Relaxed structures: LaAlF6

In LaAlF6, every F atom was replaced by H, Cl or Br. Each began in the structure of LaAlF6, and the atoms and the lattice relaxed within its symmetry.

LaAlF6 (Fm-3m), relaxed in PBEsol+SOC (our DFT code):
{"group": "Fm-3m", "cell": {"a": 8.258}, "sites": [["Al", "4b", 0, 0, 0.5], ["F", "24e", 0, 0, 0.2802], ["La", "4a", 0, 0, 0]]}

LaAlF6 (Fm-3m), relaxed in LAK (VASP):
{"group": "Fm-3m", "cell": {"a": 8.298}, "sites": [["Al", "4b", 0, 0, 0.5], ["F", "24e", 0, 0, 0.282], ["La", "4a", 0, 0, 0]]}

LaAlH6 (Fm-3m), unstable to distortion according to a learned potential, relaxed in HSE06 (our DFT code):
{"group": "Fm-3m", "cell": {"a": 7.989}, "sites": [["Al", "4b", 0, 0, 0.5], ["H", "24e", 0, 0, 0.2844], ["La", "4a", 0, 0, 0]]}

LaAlH6 (Fm-3m), unstable to distortion according to a learned potential, relaxed in PBEsol (Quantum ESPRESSO):
{"group": "Fm-3m", "cell": {"a": 7.975}, "sites": [["Al", "4b", 0, 0, 0.5], ["H", "24e", 0, 0, 0.2835], ["La", "4a", 0, 0, 0]]}

LaAlH6 (Fm-3m), unstable to distortion according to a learned potential, relaxed in r2SCAN (our DFT code):
{"group": "Fm-3m", "cell": {"a": 7.986}, "sites": [["Al", "4b", 0, 0, 0.5], ["H", "24e", 0, 0, 0.2846], ["La", "4a", 0, 0, 0]]}

LaAlH6 (Fm-3m), unstable to distortion according to a learned potential, relaxed in PBEsol+SOC (our DFT code):
{"group": "Fm-3m", "cell": {"a": 7.973}, "sites": [["Al", "4b", 0, 0, 0.5], ["H", "24e", 0, 0, 0.2834], ["La", "4a", 0, 0, 0]]}

LaAlH6 (Fm-3m), unstable to distortion according to a learned potential, relaxed in LAK (VASP):
{"group": "Fm-3m", "cell": {"a": 7.995}, "sites": [["Al", "4b", 0, 0, 0.5], ["H", "24e", 0, 0, 0.2848], ["La", "4a", 0, 0, 0]]}

LaAlH6 (Fm-3m), unstable to distortion according to a learned potential, relaxed in AM05 (SIESTA):
{"group": "Fm-3m", "cell": {"a": 8.025}, "sites": [["Al", "4b", 0, 0, 0.5], ["H", "24e", 0, 0, 0.2825], ["La", "4a", 0, 0, 0]]}

LaAlCl6 (Fm-3m), unstable to distortion according to a learned potential, relaxed in PBEsol (Quantum ESPRESSO):
{"group": "Fm-3m", "cell": {"a": 10.119}, "sites": [["Al", "4b", 0, 0, 0.5], ["Cl", "24e", 0, 0, 0.2709], ["La", "4a", 0, 0, 0]]}

LaAlCl6 (Fm-3m), unstable to distortion according to a learned potential, relaxed in r2SCAN (our DFT code):
{"group": "Fm-3m", "cell": {"a": 10.198}, "sites": [["Al", "4b", 0, 0, 0.5], ["Cl", "24e", 0, 0, 0.272], ["La", "4a", 0, 0, 0]]}

LaAlCl6 (Fm-3m), unstable to distortion according to a learned potential, relaxed in PBEsol+SOC (our DFT code):
{"group": "Fm-3m", "cell": {"a": 10.117}, "sites": [["Al", "4b", 0, 0, 0.5], ["Cl", "24e", 0, 0, 0.2709], ["La", "4a", 0, 0, 0]]}

LaAlCl6 (Fm-3m), unstable to distortion according to a learned potential, relaxed in LAK (VASP):
{"group": "Fm-3m", "cell": {"a": 10.215}, "sites": [["Al", "4b", 0, 0, 0.5], ["Cl", "24e", 0, 0, 0.2727], ["La", "4a", 0, 0, 0]]}

LaAlCl6 (Fm-3m), unstable to distortion according to a learned potential, relaxed in AM05 (SIESTA):
{"group": "Fm-3m", "cell": {"a": 10.188}, "sites": [["Al", "4b", 0, 0, 0.5], ["Cl", "24e", 0, 0, 0.2705], ["La", "4a", 0, 0, 0]]}

LaAlBr6 (Fm-3m), unstable to distortion according to a learned potential, relaxed in PBEsol (Quantum ESPRESSO):
{"group": "Fm-3m", "cell": {"a": 10.742}, "sites": [["Al", "4b", 0, 0, 0.5], ["Br", "24e", 0, 0, 0.2682], ["La", "4a", 0, 0, 0]]}

LaAlBr6 (Fm-3m), unstable to distortion according to a learned potential, relaxed in r2SCAN (our DFT code):
{"group": "Fm-3m", "cell": {"a": 10.835}, "sites": [["Al", "4b", 0, 0, 0.5], ["Br", "24e", 0, 0, 0.2691], ["La", "4a", 0, 0, 0]]}

LaAlBr6 (Fm-3m), unstable to distortion according to a learned potential, relaxed in PBEsol+SOC (our DFT code):
{"group": "Fm-3m", "cell": {"a": 10.738}, "sites": [["Al", "4b", 0, 0, 0.5], ["Br", "24e", 0, 0, 0.2681], ["La", "4a", 0, 0, 0]]}

LaAlBr6 (Fm-3m), unstable to distortion according to a learned potential, relaxed in LAK (VASP):
{"group": "Fm-3m", "cell": {"a": 10.88}, "sites": [["Al", "4b", 0, 0, 0.5], ["Br", "24e", 0, 0, 0.2698], ["La", "4a", 0, 0, 0]]}

LaAlBr6 (Fm-3m), unstable to distortion according to a learned potential, relaxed in AM05 (SIESTA):
{"group": "Fm-3m", "cell": {"a": 10.801}, "sites": [["Al", "4b", 0, 0, 0.5], ["Br", "24e", 0, 0, 0.2679], ["La", "4a", 0, 0, 0]]}
